Relaxed structures: PbO

Biaxial strain was applied to PbO in the (010) plane. Positive strain is tensile. The atoms and the rest of the lattice relaxed, so that the only stress is the imposed one.

PbO (Pmn21), -0.75% biaxial strain in the (010) plane, relaxed in rev-vdW-DF2 (VASP):
{"group": "Pmn2_1", "cell": {"a": 3.502, "b": 6.089, "c": 3.543}, "sites": [["O", "2a", 0, 0.861, 0.6499], ["Pb", "2a", 0, 0.2296, 0.6001]]}

PbO (Pmn21), -0.75% biaxial strain in the (010) plane, relaxed in r2SCAN+rVV10 (VASP):
{"group": "Pmn2_1", "cell": {"a": 3.467, "b": 6.068, "c": 3.519}, "sites": [["O", "2a", 0, 0.8648, 0.6549], ["Pb", "2a", 0, 0.2301, 0.5951]]}

PbO (Pmn21), +0.75% biaxial strain in the (010) plane, relaxed in rev-vdW-DF2 (VASP):
{"group": "Pmn2_1", "cell": {"a": 3.555, "b": 6.029, "c": 3.597}, "sites": [["O", "2a", 0, 0.8592, 0.6638], ["Pb", "2a", 0, 0.2294, 0.5862]]}

PbO (Pmn21), +0.75% biaxial strain in the (010) plane, relaxed in r2SCAN+rVV10 (VASP):
{"group": "Pmn2_1", "cell": {"a": 3.519, "b": 6.01, "c": 3.572}, "sites": [["O", "2a", 0, 0.8635, 0.6675], ["Pb", "2a", 0, 0.23, 0.5825]]}

PbO (Pmn21), +1.5% biaxial strain in the (010) plane, relaxed in rev-vdW-DF2 (VASP) (doubtful):
{"group": "Pmn2_1", "cell": {"a": 3.581, "b": 5.996, "c": 3.624}, "sites": [["O", "2a", 0, 0.8583, 0.6688], ["Pb", "2a", 0, 0.2294, 0.5812]]}

PbO (Pmn21), +1.5% biaxial strain in the (010) plane, relaxed in r2SCAN+rVV10 (VASP):
{"group": "Pmn2_1", "cell": {"a": 3.546, "b": 5.983, "c": 3.599}, "sites": [["O", "2a", 0, 0.863, 0.6726], ["Pb", "2a", 0, 0.2299, 0.5774]]}

PbO (Pmn21), +1.5% biaxial strain in the (010) plane, other dimensions held, relaxed in rev-vdW-DF2 (VASP):
{"group": "Pmn2_1", "cell": {"a": 3.581, "b": 6.056, "c": 3.624}, "sites": [["O", "2a", 0, 0.86, 0.6692], ["Pb", "2a", 0, 0.2274, 0.5808]]}

PbO (Pmn21), +1.5% biaxial strain in the (010) plane, other dimensions held, relaxed in r2SCAN+rVV10 (VASP):
{"group": "Pmn2_1", "cell": {"a": 3.546, "b": 6.04, "c": 3.599}, "sites": [["O", "2a", 0, 0.8643, 0.6726], ["Pb", "2a", 0, 0.228, 0.5774]]}
